Monoclinic InGa5Al2P8 from first principles

This crystal was derived from InGa5Al2N8 (Cm; itself made from GaN by substitution) by replacing N by P.

How was it computed?
PBE: plane-wave DFT (VASP), gave the structure
PET-MAD-S 1.6: machine-learned potential, relaxed for itself

Computing times, on virtual CPUs of a shared server
Method | k-points | One run
PBE (VASP) | 6×4×6 | 2.4 min on 12 CPUs
PET-MAD-S 1.6 | n/a | under 1 s on 1 CPU
One run is the wall time to compute the 16-atom cell from scratch, at fixed geometry with those k-points, plus any analysis of its bands, orbitals and charges, which differs between methods.

The formation energy's elemental references include orthorhombic P.

Where are the atoms?
The crystal is monoclinic, Cm (No. 8), with a = 26.727 Å, b = 3.923 Å, c = 6.790 Å, β = 104.7°. Its sites are P 2a (0.2758, 0, 0.609), 2a (0.9103, 0, 0.561), 2a (0.7816, 0, 0.115), 2a (0.4083, 0, 0.091), 2a (0.5317, 0, 0.866), 2a (0.1554, 0, 0.825), 2a (0.0330, 0, 0.366), 2a (0.6552, 0, 0.319); Al 2a (0.8753, 0, 0.208), 2a (0.6243, 0, 0.957); Ga 2a (0.7476, 0, 0.411), 2a (0.2485, 0, 0.918), 2a (0.0021, 0, 0.667), 2a (0.1256, 0, 0.459), 2a (0.5012, 0, 0.170); In 2a (0.3743, 0, 0.708).

What is known of its stability?
At 0 K, PET-MAD-S 1.6 finds no imaginary vibration in a supercell of 64 atoms.

What does the calculation predict?
Property | Method and value
Band gap (eV) | PBE gives 1.17
Formation energy (eV/atom) | PBE gives −0.429, PET-MAD-S 1.6 gives −0.536
Volume per atom (Å³) | PBE gives 21.52, PET-MAD-S 1.6 gives 20.98
Bulk modulus (GPa) | PET-MAD-S 1.6 gives 78

In PBE the gap is direct; the valence edge is mainly P p; the conduction edge is mainly Ga s and P s.